Relaxed structures: Cd3ZnS2Se2

One point defect at a time was put into Cd3ZnS2Se2: Cd-on-Zn antisite; Cd vacancy (site 1 of 2); Zn-on-Cd antisite (site 1 of 2). The perfect cell has 32 atoms. Its lattice was held, and the atoms relaxed.

Cd3ZnS2Se2 (Cmm2), relaxed in r2SCAN (our DFT code):
{"group": "Cmm2", "cell": {"a": 8.291, "b": 8.353, "c": 5.881}, "sites": [["Cd", "2b", 0, 0.5, 0.0083], ["Cd", "4c", 0.25, 0.25, 0.4871], ["S", "4d", 0.237, 0, 0.2378], ["Se", "4e", 0, 0.2368, 0.7636], ["Zn", "2a", 0, 0, 0.0149]]}

Cd3ZnS2Se2 (Cmm2), relaxed in AM05 (VASP):
{"group": "Cmm2", "cell": {"a": 8.26, "b": 8.316, "c": 5.862}, "sites": [["Cd", "2b", 0, 0.5, 0.0078], ["Cd", "4c", 0.25, 0.25, 0.4871], ["S", "4d", 0.2375, 0, 0.238], ["Se", "4e", 0, 0.2368, 0.7632], ["Zn", "2a", 0, 0, 0.0157]]}

Cd3ZnS2Se2 (Cmm2), relaxed in LDA (CP2K):
{"group": "Cmm2", "cell": {"a": 8.172, "b": 8.232, "c": 5.796}, "sites": [["Cd", "2b", 0, 0.5, 0.0063], ["Cd", "4c", 0.25, 0.25, 0.4879], ["S", "4d", 0.2369, 0, 0.2371], ["Se", "4e", 0, 0.2361, 0.7637], ["Zn", "2a", 0, 0, 0.0163]]}

A neutral Cd-on-Zn antisite in Cd3ZnS2Se2 (Cmm2), 32-atom cell, relaxed in r2SCAN (our DFT code):
{"group": "Fmm2", "cell": {"a": 16.582, "b": 16.705, "c": 11.761}, "sites": [["Cd", "4a", 0, 0, 0.9931], ["Cd", "8c", 0, 0.2473, 0.4949], ["Cd", "8d", 0.247, 0, 0.4961], ["Cd", "16e", 0.1265, 0.1267, 0.7537], ["Cd", "16e", 0.1267, 0.1258, 0.2593], ["S", "8d", 0.1171, 0, 0.3807], ["S", "8d", 0.1273, 0, 0.8726], ["S", "16e", 0.1318, 0.2493, 0.8822], ["Se", "8c", 0, 0.1173, 0.6192], ["Se", "8c", 0, 0.1264, 0.1264], ["Se", "16e", 0.2489, 0.1318, 0.1169], ["Zn", "4a", 0, 0, 0.4932], ["Zn", "8b", 0.25, 0.25, 0.4928]]}

A neutral Cd-on-Zn antisite in Cd3ZnS2Se2 (Cmm2), 32-atom cell, relaxed in PBEsol (our DFT code):
{"group": "Fmm2", "cell": {"a": 16.445, "b": 16.564, "c": 11.67}, "sites": [["Cd", "4a", 0, 0, 0.9927], ["Cd", "8c", 0, 0.2474, 0.495], ["Cd", "8d", 0.2471, 0, 0.496], ["Cd", "16e", 0.1265, 0.1266, 0.7539], ["Cd", "16e", 0.1266, 0.1258, 0.2594], ["S", "8d", 0.1175, 0, 0.3806], ["S", "8d", 0.1273, 0, 0.8727], ["S", "16e", 0.1315, 0.2493, 0.882], ["Se", "8c", 0, 0.1174, 0.6194], ["Se", "8c", 0, 0.1262, 0.1263], ["Se", "16e", 0.2488, 0.1317, 0.1171], ["Zn", "4a", 0, 0, 0.4928], ["Zn", "8b", 0.25, 0.25, 0.4924]]}

A neutral Cd-on-Zn antisite in Cd3ZnS2Se2 (Cmm2), 32-atom cell, relaxed in LDA (CP2K):
{"group": "Fmm2", "cell": {"a": 16.343, "b": 16.465, "c": 11.593}, "sites": [["Cd", "4a", 0, 0, 0.9933], ["Cd", "8c", 0, 0.2472, 0.4956], ["Cd", "8d", 0.2471, 0, 0.4971], ["Cd", "16e", 0.1264, 0.1267, 0.7533], ["Cd", "16e", 0.1268, 0.1257, 0.2589], ["S", "8d", 0.1171, 0, 0.3811], ["S", "8d", 0.1274, 0, 0.8728], ["S", "16e", 0.1319, 0.2493, 0.8824], ["Se", "8c", 0, 0.117, 0.6191], ["Se", "8c", 0, 0.1263, 0.1265], ["Se", "16e", 0.2489, 0.1321, 0.1168], ["Zn", "4a", 0, 0, 0.4925], ["Zn", "8b", 0.25, 0.25, 0.4921]]}

A neutral Cd vacancy (site 1 of 2) in Cd3ZnS2Se2 (Cmm2), 32-atom cell, relaxed in r2SCAN (our DFT code):
{"group": "C2", "cell": {"a": 16.582, "b": 11.761, "c": 11.769, "beta": 134.79}, "sites": [["Cd", "2a", 0, 0.9963, 0], ["Cd", "2b", 0, 0.4903, 0.5], ["Cd", "2b", 0, 0.9943, 0.5], ["Cd", "4c", 0.0036, 0.7513, 0.7608], ["Cd", "4c", 0.0038, 0.2592, 0.2451], ["Cd", "4c", 0.2416, 0.4963, 0.0024], ["Cd", "4c", 0.2464, 0.4904, 0.4897], ["S", "4c", 0.1302, 0.8675, 0.7494], ["S", "4c", 0.1311, 0.3715, 0.2418], ["S", "4c", 0.1318, 0.3681, 0.7539], ["S", "4c", 0.1323, 0.8721, 0.2514], ["Se", "4c", 0.1196, 0.6256, 0.0186], ["Se", "4c", 0.1293, 0.6303, 0.5079], ["Se", "4c", 0.1306, 0.1349, 0.5113], ["Se", "4c", 0.1365, 0.1303, 0.0146], ["Zn", "4c", 0.2466, 0.7573, 0.2442], ["Zn", "4c", 0.2497, 0.7581, 0.7462]]}

A neutral Cd vacancy (site 1 of 2) in Cd3ZnS2Se2 (Cmm2), 32-atom cell, relaxed in PBEsol (our DFT code):
{"group": "C2", "cell": {"a": 16.445, "b": 11.67, "c": 11.67, "beta": 134.79}, "sites": [["Cd", "2a", 0, 0.9965, 0], ["Cd", "2b", 0, 0.4904, 0.5], ["Cd", "2b", 0, 0.9938, 0.5], ["Cd", "4c", 0.0045, 0.2593, 0.246], ["Cd", "4c", 0.005, 0.7508, 0.7626], ["Cd", "4c", 0.2405, 0.497, 0.0017], ["Cd", "4c", 0.2464, 0.4897, 0.49], ["S", "4c", 0.1292, 0.3735, 0.2391], ["S", "4c", 0.1305, 0.8677, 0.7502], ["S", "4c", 0.1317, 0.3681, 0.754], ["S", "4c", 0.1317, 0.872, 0.2512], ["Se", "4c", 0.1167, 0.6234, 0.0187], ["Se", "4c", 0.1292, 0.6305, 0.5075], ["Se", "4c", 0.1309, 0.1345, 0.5118], ["Se", "4c", 0.1366, 0.1304, 0.0143], ["Zn", "4c", 0.2458, 0.7572, 0.2427], ["Zn", "4c", 0.2498, 0.2588, 0.2537]]}

A neutral Cd vacancy (site 1 of 2) in Cd3ZnS2Se2 (Cmm2), 32-atom cell, relaxed in LDA (CP2K):
{"group": "C2", "cell": {"a": 16.343, "b": 11.593, "c": 11.599, "beta": 134.79}, "sites": [["Cd", "2a", 0, 0.9967, 0], ["Cd", "2b", 0, 0.4915, 0.5], ["Cd", "2b", 0, 0.9942, 0.5], ["Cd", "4c", 0.0048, 0.2591, 0.2463], ["Cd", "4c", 0.0054, 0.749, 0.7635], ["Cd", "4c", 0.2403, 0.498, 0.0013], ["Cd", "4c", 0.2459, 0.4899, 0.4893], ["S", "4c", 0.127, 0.3757, 0.2345], ["S", "4c", 0.1311, 0.8671, 0.7508], ["S", "4c", 0.1322, 0.8711, 0.2516], ["S", "4c", 0.1323, 0.3675, 0.7539], ["Se", "4c", 0.1154, 0.6214, 0.0194], ["Se", "4c", 0.1301, 0.6312, 0.5088], ["Se", "4c", 0.1313, 0.1347, 0.5122], ["Se", "4c", 0.1366, 0.1309, 0.0147], ["Zn", "4c", 0.2452, 0.7566, 0.2421], ["Zn", "4c", 0.2489, 0.26, 0.2529]]}

A neutral Zn-on-Cd antisite (site 1 of 2) in Cd3ZnS2Se2 (Cmm2), 32-atom cell, relaxed in r2SCAN (our DFT code):
32
Lattice="0 8.2909 5.8805 0 -8.2909 5.8805 8.3527 0 5.8805" pbc="T T T"
Zn 0.039 0.021 0.124
S 0.137 1.974 1.497
Se 1.986 0.123 4.394
Se 2.19 4.023 4.394
Se 2.192 -4.131 4.481
Se 6.4 0.004 4.512
Zn 0.017 0.027 5.931
Cd 4.159 0.009 5.897
Cd 0.018 4.136 5.897
Zn 4.159 4.119 5.931
Cd 0.018 -4.163 5.962
Zn 4.137 -4.166 6.004
S 4.168 -2.169 7.271
S 0.005 -1.944 7.26
S 4.196 2.175 7.281
S 4.172 6.089 7.26
S 0.009 6.314 7.271
S 4.039 -6.12 7.377
Zn 2.088 -6.218 8.743
Cd 6.265 -2.073 8.742
Cd 2.088 2.073 8.738
Cd 6.307 2.081 8.745
Cd 2.081 -2.108 8.75
Cd 2.096 6.254 8.75
Se 6.173 -4.151 10.379
Se 1.984 -0.014 10.362
Se 6.356 0.006 10.379
Se 6.129 4.141 10.393
Cd 4.158 0.018 11.843
S 8.333 1.97 13.162
Cd 6.265 -2.073 14.627
Cd 6.222 2.064 14.625

A neutral Zn-on-Cd antisite (site 1 of 2) in Cd3ZnS2Se2 (Cmm2), 32-atom cell, relaxed in PBEsol (our DFT code):
32
Lattice="0 8.2223 5.8349 0 -8.2223 5.8349 8.282 0 5.8349" pbc="T T T"
Zn 0.036 0.022 0.126
S 0.131 1.962 1.484
Se 2.174 -4.098 4.445
Se 1.97 0.12 4.361
Se 2.171 3.991 4.361
Se 6.344 0.003 4.474
Cd 0.017 -4.128 5.915
Zn 0.018 0.025 5.889
Cd 4.124 0.008 5.852
Cd 0.017 4.103 5.852
Zn 4.123 4.086 5.889
Zn 4.105 -4.133 5.961
S 4.133 -2.147 7.216
S 0.004 -1.933 7.207
S 4.16 2.153 7.227
S 4.137 6.045 7.207
S 0.008 6.258 7.216
S 4.01 -6.073 7.319
Zn 2.071 -6.167 8.672
Cd 2.064 -2.09 8.681
Cd 6.212 -2.056 8.673
Cd 2.071 2.056 8.668
Cd 6.252 2.063 8.676
Cd 2.077 6.202 8.681
Se 6.121 -4.116 10.297
Se 1.967 -0.013 10.28
Se 6.302 0.005 10.297
Se 6.079 4.108 10.309
Cd 4.124 0.017 11.75
S 8.263 1.958 13.062
Cd 6.212 -2.056 14.511
Cd 6.171 2.048 14.511

A neutral Zn-on-Cd antisite (site 1 of 2) in Cd3ZnS2Se2 (Cmm2), 32-atom cell, relaxed in AM05 (VASP):
32
Lattice="0 8.2597 5.8625 0 -8.2597 5.8625 8.3163 0 5.8625" pbc="T T T"
Zn 0.035 0.019 0.125
S 0.131 1.97 1.49
Se 1.977 0.122 4.38
Se 2.184 -4.116 4.466
Se 6.369 0.003 4.495
Cd 0.019 -4.146 5.94
Zn 0.017 0.026 5.918
Cd 4.14 0.01 5.878
Cd 0.019 4.12 5.878
Zn 4.141 4.104 5.918
Zn 4.123 -4.149 5.988
S 0.005 -1.941 7.241
S 4.154 6.071 7.241
S 4.15 -2.156 7.25
S 4.177 2.164 7.261
S 0.008 6.286 7.25
S 4.027 -6.1 7.352
Zn 2.079 -6.195 8.71
Cd 2.072 -2.1 8.724
Cd 6.237 -2.065 8.717
Cd 2.079 2.065 8.714
Cd 6.277 2.073 8.72
Cd 2.086 6.23 8.724
Se 2.181 -4.251 10.243
Se 6.147 -4.135 10.346
Se 1.974 -0.014 10.329
Se 6.328 0.005 10.346
Se 6.106 4.127 10.357
Cd 4.139 0.016 11.803
S 8.298 1.966 13.123
Cd 6.237 -2.065 14.581
Cd 6.197 2.057 14.583

A neutral Zn-on-Cd antisite (site 1 of 2) in Cd3ZnS2Se2 (Cmm2), 32-atom cell, relaxed in LDA (CP2K):
32
Lattice="0 8.1717 5.7963 0 -8.1717 5.7963 8.2323 0 5.7963" pbc="T T T"
Zn 0.037 0.026 0.133
Se 1.954 0.126 4.328
Se 2.166 -4.073 4.42
Se 6.313 0.003 4.449
Cd 4.097 0.006 5.802
Cd 0.019 4.08 5.802
Cd 0.014 -4.101 5.865
Zn 4.079 -4.112 5.929
Zn 0.024 0.025 5.851
Zn 4.092 4.061 5.851
S 4.107 -2.141 7.164
S 0.005 -1.913 7.154
S 4.135 2.145 7.172
S 4.111 5.999 7.154
S 0.009 6.227 7.164
S 0.137 -6.224 7.271
S 3.979 -6.033 7.271
Zn 2.058 -6.129 8.608
Cd 2.05 -2.078 8.633
Cd 6.174 -2.043 8.622
Cd 2.058 2.043 8.618
Cd 6.214 2.053 8.624
Cd 2.066 6.164 8.633
Se 2.162 -4.212 10.125
Se 6.076 -4.092 10.23
Se 1.95 -0.013 10.216
Se 6.272 0.007 10.23
Se 6.035 4.083 10.246
Cd 4.102 0.015 11.662
S 8.213 1.941 12.968
Cd 6.174 -2.043 14.422
Cd 6.135 2.033 14.42
